Computed properties of Mn3BiI3 (Pm)

This crystal was modelled from Zn3SbI3 (Pm) by replacing Sb by Bi, then replacing Zn by Mn.

How was it computed?
The geometry is from PBEsol (VASP, 500 eV cutoff) under symmetry constraints. Values from the machine-learned potential PET-OMat-S follow a separate relaxation.

Computing times, on virtual CPUs of a shared AMD EPYC server
Method | k-points | One run
PBEsol (VASP) | 5×8×5 | not given
r2SCAN (our DFT code) | 5×8×5 | 3.8 min on 2 CPUs
HSE12s (our DFT code) | 5×8×5 | 98 s on 16 CPUs
HSE06 (our DFT code) | 5×8×5 | 96 s on 16 CPUs
PET-OMat-S | n/a | under 1 s on 1 CPU
PBEsol+DMFT (w2dynamics) | 8×6×4 | not given
One run is the wall time to compute the 7-atom cell from scratch, at fixed geometry with those k-points, plus any analysis of its bands, orbitals and charges, which differs between methods. DMFT's k-points and times are for primitive cells, which can have fewer atoms, and one run covers its bands and all the iterations of its loop.

The formation energy's elemental references include the I2 molecule and antiferromagnetic fcc Mn. Bulk Mn3BiI3 was computed with parallel spins. At its relaxed geometry under PBEsol, one antiparallel start ends about 135 meV per magnetic atom lower, so the moment, gap and stability given are not the ground state's.

Where are the atoms?
data_Mn3BiI3
_symmetry_space_group_name_H-M 'Pm'
_symmetry_Int_Tables_number 6
_cell_length_a 7.389
_cell_length_b 4.121
_cell_length_c 7.961
_cell_angle_alpha 90
_cell_angle_beta 90.84
_cell_angle_gamma 90
loop_
_atom_site_label
_atom_site_fract_x
_atom_site_fract_y
_atom_site_fract_z
Mn1 0.0033 0 0.9752
Mn2 0.4764 0 0.278
Mn3 0.9947 0.5 0.4596
Bi1 0.846 0 0.2807
I1 0.3635 0 0.9583
I2 0.8637 0.5 0.7828
I3 0.3655 0.5 0.4816

What does the calculation predict?
Property | Method and value
Formation energy (eV/atom) | PBEsol gives 0.053, PET-OMat-S gives −0.064
Spin moment per atom (μB) | PBEsol gives 2.04
Volume per atom (Å³) | PBEsol gives 34.63, PET-OMat-S gives 39.10

It has no band gap in PBEsol, and the states at the Fermi level are mainly Mn d. The hybrid HSE06 in our DFT code disagrees on the formation energy, giving −0.566 eV/atom. r2SCAN in our DFT code disagrees on the formation energy, giving −0.478 eV/atom. Dynamical mean-field theory (PBEsol+DMFT in w2dynamics; U = 6.8 eV and J = 0.76 eV on Mn d; a static U of 3 eV on I p) describes the paramagnet at 600 K. Such results depend on U and J, and a gap is typically 0.6 eV off. The paramagnet is an insulator, whose gap is set by a wide band with few states. It has a gap of about 0.8 eV and unscreened d moments of up to 4.8 μB.

What is known of its stability?
At 0 K, r2SCAN in our DFT code finds no imaginary vibration at the zone centre. In PBEsol it is unstable against its elements.